Relaxed structures: Hf2TiVO8

One point defect at a time was put into Hf2TiVO8: O vacancy (next to 1 Hf and 2 Ti); Ti-on-Hf antisite (site 2 of 2). The perfect cell has 36 atoms. Its lattice was held, and the atoms relaxed.

Hf2TiVO8 (Pmmm), spin-polarized, relaxed in r2SCAN:
{"group": "Pmmm", "cell": {"a": 3.111, "b": 6.568, "c": 6.651}, "sites": [["Hf", "1b", 0.5, 0, 0], ["Hf", "1h", 0.5, 0.5, 0.5], ["O", "2m", 0, 0.2057, 0], ["O", "2n", 0, 0.2915, 0.5], ["O", "2s", 0.5, 0, 0.3151], ["O", "2t", 0.5, 0.5, 0.188], ["Ti", "1e", 0, 0.5, 0], ["V", "1c", 0, 0, 0.5]]}

Hf2TiVO8 (Pmmm), spin-polarized, relaxed in r2SCAN+rVV10:
{"group": "Pmmm", "cell": {"a": 3.107, "b": 6.551, "c": 6.632}, "sites": [["Hf", "1b", 0.5, 0, 0], ["Hf", "1h", 0.5, 0.5, 0.5], ["O", "2m", 0, 0.2058, 0], ["O", "2n", 0, 0.2913, 0.5], ["O", "2s", 0.5, 0, 0.315], ["O", "2t", 0.5, 0.5, 0.1881], ["Ti", "1e", 0, 0.5, 0], ["V", "1c", 0, 0, 0.5]]}

A neutral O vacancy (next to 1 Hf and 2 Ti) in Hf2TiVO8 (Pmmm), 36-atom cell, spin-polarized, relaxed in r2SCAN:
{"group": "Pmm2", "cell": {"a": 6.568, "b": 9.333, "c": 6.651}, "sites": [["Hf", "1a", 0, 0, 0.0064], ["Hf", "1c", 0.5, 0, 0.5641], ["Hf", "2g", 0, 0.3335, 0.9992], ["Hf", "2h", 0.5, 0.3322, 0.4835], ["O", "1a", 0, 0, 0.3157], ["O", "1a", 0, 0, 0.6946], ["O", "1c", 0.5, 0, 0.8593], ["O", "2f", 0.2061, 0.5, 0.9938], ["O", "2f", 0.296, 0.5, 0.498], ["O", "2g", 0, 0.3281, 0.6879], ["O", "2g", 0, 0.3366, 0.3118], ["O", "2h", 0.5, 0.3346, 0.7978], ["O", "2h", 0.5, 0.3368, 0.1801], ["O", "4i", 0.2117, 0.1658, 0.0107], ["O", "4i", 0.3019, 0.1599, 0.4932], ["Ti", "1d", 0.5, 0.5, 0.9938], ["Ti", "2h", 0.5, 0.1943, 0.9812], ["V", "1b", 0, 0.5, 0.4934], ["V", "2g", 0, 0.1654, 0.5018]]}

A neutral O vacancy (next to 1 Hf and 2 Ti) in Hf2TiVO8 (Pmmm), 36-atom cell, spin-polarized, relaxed in PBEsol:
{"group": "Pmm2", "cell": {"a": 6.584, "b": 9.259, "c": 6.639}, "sites": [["Hf", "1a", 0, 0, 0.0048], ["Hf", "1c", 0.5, 0, 0.5655], ["Hf", "2g", 0, 0.3333, 0.0021], ["Hf", "2h", 0.5, 0.3322, 0.4831], ["O", "1a", 0, 0, 0.3128], ["O", "1a", 0, 0, 0.6921], ["O", "1c", 0.5, 0, 0.8617], ["O", "2f", 0.2053, 0.5, 0.9992], ["O", "2f", 0.2962, 0.5, 0.4935], ["O", "2g", 0, 0.3289, 0.6861], ["O", "2g", 0, 0.3295, 0.3164], ["O", "2h", 0.5, 0.3352, 0.1795], ["O", "2h", 0.5, 0.3393, 0.7969], ["O", "4i", 0.2109, 0.1659, 0.0068], ["O", "4i", 0.3011, 0.1593, 0.4955], ["Ti", "1d", 0.5, 0.5, 0.996], ["Ti", "2h", 0.5, 0.1947, 0.9775], ["V", "1b", 0, 0.5, 0.5013], ["V", "2g", 0, 0.1635, 0.5004]]}

A neutral O vacancy (next to 1 Hf and 2 Ti) in Hf2TiVO8 (Pmmm), 36-atom cell, spin-polarized, relaxed in r2SCAN+rVV10:
{"group": "Pmm2", "cell": {"a": 6.551, "b": 9.322, "c": 6.632}, "sites": [["Hf", "1a", 0, 0, 0.0065], ["Hf", "1c", 0.5, 0, 0.5629], ["Hf", "2g", 0, 0.3335, 0.0002], ["Hf", "2h", 0.5, 0.3323, 0.4832], ["O", "1a", 0, 0, 0.3155], ["O", "1a", 0, 0, 0.694], ["O", "1c", 0.5, 0, 0.8587], ["O", "2f", 0.206, 0.5, 0.9941], ["O", "2f", 0.2961, 0.5, 0.4981], ["O", "2g", 0, 0.3282, 0.6884], ["O", "2g", 0, 0.3359, 0.3122], ["O", "2h", 0.5, 0.3348, 0.7974], ["O", "2h", 0.5, 0.337, 0.1798], ["O", "4i", 0.2118, 0.1656, 0.0109], ["O", "4i", 0.3014, 0.1599, 0.4926], ["Ti", "1d", 0.5, 0.5, 0.993], ["Ti", "2h", 0.5, 0.194, 0.9811], ["V", "1b", 0, 0.5, 0.4954], ["V", "2g", 0, 0.1655, 0.5017]]}

A neutral Ti-on-Hf antisite (site 2 of 2) in Hf2TiVO8 (Pmmm), 36-atom cell, spin-polarized, relaxed in r2SCAN:
{"group": "Pmmm", "cell": {"a": 6.568, "b": 6.651, "c": 9.333}, "sites": [["Hf", "1a", 0, 0, 0], ["Hf", "2q", 0, 0, 0.333], ["Hf", "2t", 0.5, 0.5, 0.3286], ["O", "2j", 0.205, 0, 0.5], ["O", "2l", 0.2912, 0.5, 0.5], ["O", "2m", 0, 0.3151, 0], ["O", "2o", 0.5, 0.1944, 0], ["O", "4u", 0, 0.316, 0.3303], ["O", "4v", 0.5, 0.1882, 0.333], ["O", "4w", 0.2057, 0, 0.1664], ["O", "4x", 0.2979, 0.5, 0.1563], ["Ti", "1d", 0.5, 0, 0.5], ["Ti", "1f", 0.5, 0.5, 0], ["Ti", "2s", 0.5, 0, 0.1646], ["V", "1g", 0, 0.5, 0.5], ["V", "2r", 0, 0.5, 0.1639]]}

A neutral Ti-on-Hf antisite (site 2 of 2) in Hf2TiVO8 (Pmmm), 36-atom cell, spin-polarized, relaxed in PBEsol:
{"group": "Pmmm", "cell": {"a": 6.584, "b": 6.639, "c": 9.259}, "sites": [["Hf", "1a", 0, 0, 0], ["Hf", "2q", 0, 0, 0.333], ["Hf", "2t", 0.5, 0.5, 0.3283], ["O", "2j", 0.2043, 0, 0.5], ["O", "2l", 0.2918, 0.5, 0.5], ["O", "2m", 0, 0.3142, 0], ["O", "2o", 0.5, 0.1922, 0], ["O", "4u", 0, 0.319, 0.3285], ["O", "4v", 0.5, 0.1877, 0.3332], ["O", "4w", 0.2052, 0, 0.1665], ["O", "4x", 0.2985, 0.5, 0.1554], ["Ti", "1d", 0.5, 0, 0.5], ["Ti", "1f", 0.5, 0.5, 0], ["Ti", "2s", 0.5, 0, 0.1638], ["V", "1g", 0, 0.5, 0.5], ["V", "2r", 0, 0.5, 0.1617]]}

A neutral Ti-on-Hf antisite (site 2 of 2) in Hf2TiVO8 (Pmmm), 36-atom cell, spin-polarized, relaxed in r2SCAN+rVV10:
{"group": "Pmmm", "cell": {"a": 6.551, "b": 6.632, "c": 9.322}, "sites": [["Hf", "1a", 0, 0, 0], ["Hf", "2q", 0, 0, 0.333], ["Hf", "2t", 0.5, 0.5, 0.3286], ["O", "2j", 0.2052, 0, 0.5], ["O", "2l", 0.2912, 0.5, 0.5], ["O", "2m", 0, 0.3149, 0], ["O", "2o", 0.5, 0.1948, 0], ["O", "4u", 0, 0.3159, 0.3305], ["O", "4v", 0.5, 0.1883, 0.333], ["O", "4w", 0.2059, 0, 0.1664], ["O", "4x", 0.2976, 0.5, 0.1563], ["Ti", "1d", 0.5, 0, 0.5], ["Ti", "1f", 0.5, 0.5, 0], ["Ti", "2s", 0.5, 0, 0.1646], ["V", "1g", 0, 0.5, 0.5], ["V", "2r", 0, 0.5, 0.1639]]}
